CoPtZrSi2 (F222)

CoPtZrSi2 was derived from Co2ZrSi2 (I4/mmm) by replacing 50% of the Co by Pd in an ordered pattern, then rearranging the Co and Pd atoms into a pattern of space group F222, then replacing Pd by Pt.

We optimised the atoms and lattice with plane-wave r2SCAN in our DFT code, keeping the symmetry. For comparison we relaxed it with the hybrid HSE06 (our DFT code), PBEsol (our DFT code) and the machine-learned potential PET-OMat-S.

Computing times, on virtual CPUs of a shared AMD EPYC server
Method | k-points | One run
r2SCAN (our DFT code) | 7×7×7 | 4.4 min on 1 CPU
r2SCAN (VASP) | 7×7×7 | not given
PBEsol (our DFT code) | 7×7×7 | 2.8 min on 1 CPU
OFR2 (VASP) | 7×7×7 | not given
r2SCAN+rVV10 (our DFT code) | 7×7×7 | 1.8 min on 2 CPUs
HSE06 (our DFT code) | 7×7×7 | 97 s on 16 CPUs
PET-OMat-S | n/a | under 1 s on 1 CPU
PBEsol+DMFT (w2dynamics) | 8×8×8 | not given
One run is the wall time to compute the 15-atom cell from scratch, at fixed geometry with those k-points, plus any analysis of its bands, orbitals and charges, which differs between methods. DMFT's k-points and times are for primitive cells, which can have fewer atoms, and one run covers its bands and all the iterations of its loop.

The properties listed below are for a state with no moment on Co. HSE06 tends to make a metal's bands too wide and its moments too large, so a GGA is often nearer to measurement. The density of states is a broadened average over interpolated bands, and can be 20% or more from the value at the Fermi level itself.

Formation energy (eV/atom): r2SCAN gives −0.836, HSE06 gives −0.838, PBEsol gives −0.909, PET-OMat-S gives −0.836
Volume per atom (Å³): r2SCAN gives 14.56, HSE06 gives 14.40, PBEsol gives 14.39, PET-OMat-S gives 14.83
Bulk modulus (GPa): PET-OMat-S gives 175
Density of states within 0.4 eV of E_F (states/eV per atom): r2SCAN gives 0.55, HSE06 gives 0.36, PBEsol gives 0.58

It has no band gap in r2SCAN, and the states at the Fermi level are mainly Co d and Zr d. It has none in HSE06 either. Dynamical mean-field theory (PBEsol+DMFT in w2dynamics; U = 7.3 eV and J = 0.88 eV on Co d) describes the paramagnet at 600 K. Such results depend on U and J. The paramagnet is a Fermi liquid. It has a mass enhancement of 1.3 and no large unscreened d moment.

At 0 K, PET-OMat-S finds no imaginary vibration in a supercell of 60 atoms.

{"space_group": "F222 (No. 22)", "abc_angstrom": [5.387, 10.01, 16.2], "angles": [90, 90, 90], "sites": [["Si", "16k", 0.0256, 0.1151, 0.1665], ["Si", "8f", 0, 0.3861, 0], ["Co", "8h", 0.25, 0.25, 0.0832], ["Pt", "4d", 0.25, 0.25, 0.75], ["Pt", "8h", 0.25, 0.25, 0.5825], ["Co", "4c", 0.25, 0.25, 0.25], ["Zr", "8g", 0, 0, 0.3333], ["Zr", "4a", 0, 0, 0]]}